Monoclinic HfNb3O8 from first principles

The starting structure is that of NbO2 (P4_2/mnm), with 1/4 of the Nb replaced by Hf in one ordered arrangement.

We optimised the atoms and lattice with plane-wave PBEsol in VASP, keeping the symmetry. For comparison we relaxed it with the machine-learned potential PET-OMat-S.

Computing times, on virtual CPUs of a shared server
Method | k-points | One run
PBEsol (VASP) | 6×6×7 | 3 min on 4 CPUs
LAK (VASP) | 6×6×7 | 3.7 min on 8 CPUs
PET-OMat-S | n/a | under 1 s on 1 CPU
One run is the wall time to compute the 12-atom cell from scratch, at fixed geometry with those k-points, plus any analysis of its bands, orbitals and charges, which differs between methods.

A machine-learned potential finds that this structure, once disturbed, distorts and gains at least 23 meV per atom. The density of states is a broadened average over interpolated bands, and can be 20% or more from the value at the Fermi level itself.

Monoclinic, C2/m (No. 12), with a = 9.728 Å, b = 6.045 Å, c = 4.841 Å, β = 90.7°
O 4i (0.351, 0, 0.298), 8j (0.100, 0.243, 0.206), 4i (0.149, 0, 0.709)
Nb 4f (1/4, 1/4, 1/2), 2a (0, 0, 0)
Hf 2b (0, 1/2, 0)

Property | PBEsol | PET-OMat-S
Formation energy (eV/atom) | −2.842 | n/a
Volume per atom (Å³) | 11.86 | 12.46
Bulk modulus (GPa) | n/a | 210
Density of states within 0.4 eV of E_F (states/eV per atom) | 0.53 | n/a

It has no band gap in PBEsol, and the states at the Fermi level are mainly Nb d.

At 0 K, PET-OMat-S finds it unstable, with imaginary vibration at the zone centre (down to 182i cm⁻¹).